Relaxed structures: BaNiSnGe2

In BaNiSnGe2, one Ni atom in 5 was replaced by Co, Ag or Pt. All runs used one cell of 25 atoms, in which the atoms and the lattice relaxed.

BaNiSnGe2 (I4mm), relaxed in BEEF-vdW (VASP):
{"group": "I4mm", "cell": {"a": 4.687, "c": 10.478}, "sites": [["Ba", "2a", 0, 0, 0.0019], ["Ge", "4b", 0, 0.5, 0.2427], ["Ni", "2a", 0, 0, 0.66], ["Sn", "2a", 0, 0, 0.4058]]}

BaNiSnGe2 (I4mm), relaxed in HSE06 (our DFT code):
{"group": "I4mm", "cell": {"a": 4.602, "c": 10.354}, "sites": [["Ba", "2a", 0, 0, 0.0014], ["Ge", "4b", 0, 0.5, 0.2426], ["Ni", "2a", 0, 0, 0.6607], ["Sn", "2a", 0, 0, 0.4058]]}

Co substituting for Ni in BaNiSnGe2 (I4mm), 1 in 5, relaxed in r2SCAN (our DFT code):
{"group": "I4", "cell": {"a": 10.321, "c": 10.359}, "sites": [["Ba", "2a", 0, 0, 0.7968], ["Ba", "8c", 0.1007, 0.3014, 0.2988], ["Co", "2a", 0, 0, 0.1415], ["Ge", "4b", 0, 0.5, 0.0568], ["Ge", "8c", 0.0979, 0.8039, 0.0591], ["Ge", "8c", 0.0991, 0.8001, 0.5557], ["Ni", "8c", 0.1013, 0.3, 0.6399], ["Sn", "2a", 0, 0, 0.389], ["Sn", "8c", 0.1009, 0.2997, 0.8947]]}

Co substituting for Ni in BaNiSnGe2 (I4mm), 1 in 5, relaxed in PBEsol (our DFT code):
{"group": "I4", "cell": {"a": 10.2, "c": 10.261}, "sites": [["Ba", "2a", 0, 0, 0.7982], ["Ba", "8c", 0.1007, 0.3011, 0.2996], ["Co", "2a", 0, 0, 0.1413], ["Ge", "4b", 0, 0.5, 0.0574], ["Ge", "8c", 0.098, 0.8034, 0.0596], ["Ge", "8c", 0.0991, 0.8001, 0.5567], ["Ni", "8c", 0.1013, 0.3001, 0.6403], ["Sn", "2a", 0, 0, 0.3874], ["Sn", "8c", 0.1009, 0.2999, 0.892]]}

Co substituting for Ni in BaNiSnGe2 (I4mm), 1 in 5, relaxed in BEEF-vdW (VASP):
{"group": "I4", "cell": {"a": 10.458, "c": 10.492}, "sites": [["Ba", "2a", 0, 0, 0.7973], ["Ba", "8c", 0.1008, 0.3013, 0.2986], ["Co", "2a", 0, 0, 0.1413], ["Ge", "4b", 0, 0.5, 0.057], ["Ge", "8c", 0.0977, 0.804, 0.0594], ["Ge", "8c", 0.0989, 0.8002, 0.556], ["Ni", "8c", 0.1017, 0.3, 0.6401], ["Sn", "2a", 0, 0, 0.3885], ["Sn", "8c", 0.1009, 0.2999, 0.8941]]}

Co substituting for Ni in BaNiSnGe2 (I4mm), 1 in 5, relaxed in HSE06 (our DFT code):
{"group": "I4", "cell": {"a": 10.275, "c": 10.347}, "sites": [["Ba", "2a", 0, 0, 0.7978], ["Ba", "8c", 0.1005, 0.3016, 0.2993], ["Co", "2a", 0, 0, 0.1404], ["Ge", "4b", 0, 0.5, 0.0571], ["Ge", "8c", 0.0982, 0.8035, 0.0601], ["Ge", "8c", 0.0989, 0.8009, 0.5558], ["Ni", "8c", 0.101, 0.2999, 0.639], ["Sn", "2a", 0, 0, 0.3862], ["Sn", "8c", 0.1011, 0.2992, 0.8947]]}

Ag substituting for Ni in BaNiSnGe2 (I4mm), 1 in 5, relaxed in r2SCAN (our DFT code):
{"group": "I4", "cell": {"a": 10.453, "c": 10.406}, "sites": [["Ag", "2a", 0, 0, 0.1424], ["Ba", "2a", 0, 0, 0.8016], ["Ba", "8c", 0.0969, 0.2963, 0.2953], ["Ge", "4b", 0, 0.5, 0.0563], ["Ge", "8c", 0.1049, 0.8002, 0.5607], ["Ge", "8c", 0.1111, 0.7807, 0.0492], ["Ni", "8c", 0.0921, 0.2985, 0.6408], ["Sn", "2a", 0, 0, 0.4159], ["Sn", "8c", 0.0979, 0.3012, 0.8943]]}

Ag substituting for Ni in BaNiSnGe2 (I4mm), 1 in 5, relaxed in PBEsol (our DFT code):
{"group": "I4", "cell": {"a": 10.328, "c": 10.297}, "sites": [["Ag", "2a", 0, 0, 0.1425], ["Ba", "2a", 0, 0, 0.8008], ["Ba", "8c", 0.0974, 0.2969, 0.2968], ["Ge", "4b", 0, 0.5, 0.0572], ["Ge", "8c", 0.1047, 0.7996, 0.5611], ["Ge", "8c", 0.1095, 0.7828, 0.0501], ["Ni", "8c", 0.0925, 0.2988, 0.641], ["Sn", "2a", 0, 0, 0.4125], ["Sn", "8c", 0.0985, 0.3011, 0.8919]]}

Ag substituting for Ni in BaNiSnGe2 (I4mm), 1 in 5, relaxed in BEEF-vdW (VASP):
{"group": "I4", "cell": {"a": 10.602, "c": 10.543}, "sites": [["Ag", "2a", 0, 0, 0.1438], ["Ba", "2a", 0, 0, 0.7999], ["Ba", "8c", 0.097, 0.2965, 0.2958], ["Ge", "4b", 0, 0.5, 0.0564], ["Ge", "8c", 0.1054, 0.7994, 0.561], ["Ge", "8c", 0.1106, 0.7814, 0.0495], ["Ni", "8c", 0.0917, 0.2988, 0.6407], ["Sn", "2a", 0, 0, 0.4165], ["Sn", "8c", 0.0981, 0.301, 0.8933]]}

Ag substituting for Ni in BaNiSnGe2 (I4mm), 1 in 5, relaxed in HSE06 (our DFT code):
{"group": "I4", "cell": {"a": 10.41, "c": 10.415}, "sites": [["Ag", "2a", 0, 0, 0.1434], ["Ba", "2a", 0, 0, 0.8008], ["Ba", "8c", 0.0971, 0.2966, 0.2961], ["Ge", "4b", 0, 0.5, 0.0565], ["Ge", "8c", 0.1055, 0.7998, 0.5609], ["Ge", "8c", 0.1108, 0.781, 0.0495], ["Ni", "8c", 0.0917, 0.2988, 0.6402], ["Sn", "2a", 0, 0, 0.4157], ["Sn", "8c", 0.0979, 0.3012, 0.8936]]}

Pt substituting for Ni in BaNiSnGe2 (I4mm), 1 in 5, relaxed in r2SCAN (our DFT code):
{"group": "I4", "cell": {"a": 10.379, "c": 10.385}, "sites": [["Ba", "2a", 0, 0, 0.8002], ["Ba", "8c", 0.0992, 0.2987, 0.2975], ["Ge", "4b", 0, 0.5, 0.0565], ["Ge", "8c", 0.1015, 0.7995, 0.5586], ["Ge", "8c", 0.1039, 0.7921, 0.0534], ["Ni", "8c", 0.0977, 0.2997, 0.6408], ["Pt", "2a", 0, 0, 0.14], ["Sn", "2a", 0, 0, 0.4032], ["Sn", "8c", 0.1001, 0.3008, 0.894]]}

Pt substituting for Ni in BaNiSnGe2 (I4mm), 1 in 5, relaxed in PBEsol (our DFT code):
{"group": "I4", "cell": {"a": 10.264, "c": 10.289}, "sites": [["Ba", "2a", 0, 0, 0.8005], ["Ba", "8c", 0.0993, 0.2985, 0.2986], ["Ge", "4b", 0, 0.5, 0.0574], ["Ge", "8c", 0.1018, 0.7992, 0.5595], ["Ge", "8c", 0.104, 0.792, 0.0534], ["Ni", "8c", 0.0973, 0.2998, 0.6411], ["Pt", "2a", 0, 0, 0.1405], ["Sn", "2a", 0, 0, 0.4022], ["Sn", "8c", 0.1, 0.3009, 0.8914]]}

Pt substituting for Ni in BaNiSnGe2 (I4mm), 1 in 5, relaxed in BEEF-vdW (VASP):
{"group": "I4", "cell": {"a": 10.527, "c": 10.517}, "sites": [["Ba", "2a", 0, 0, 0.7998], ["Ba", "8c", 0.0991, 0.2985, 0.2974], ["Ge", "4b", 0, 0.5, 0.0569], ["Ge", "8c", 0.1015, 0.7992, 0.5591], ["Ge", "8c", 0.1039, 0.7922, 0.0533], ["Ni", "8c", 0.0976, 0.2996, 0.6409], ["Pt", "2a", 0, 0, 0.1402], ["Sn", "2a", 0, 0, 0.4036], ["Sn", "8c", 0.1001, 0.3008, 0.8935]]}

Pt substituting for Ni in BaNiSnGe2 (I4mm), 1 in 5, relaxed in HSE06 (our DFT code):
{"group": "I4", "cell": {"a": 10.331, "c": 10.395}, "sites": [["Ba", "2a", 0, 0, 0.8003], ["Ba", "8c", 0.0994, 0.2988, 0.2983], ["Ge", "4b", 0, 0.5, 0.057], ["Ge", "8c", 0.1017, 0.7993, 0.5588], ["Ge", "8c", 0.1037, 0.7925, 0.0538], ["Ni", "8c", 0.0977, 0.2999, 0.6401], ["Pt", "2a", 0, 0, 0.1404], ["Sn", "2a", 0, 0, 0.4023], ["Sn", "8c", 0.1002, 0.3009, 0.8932]]}
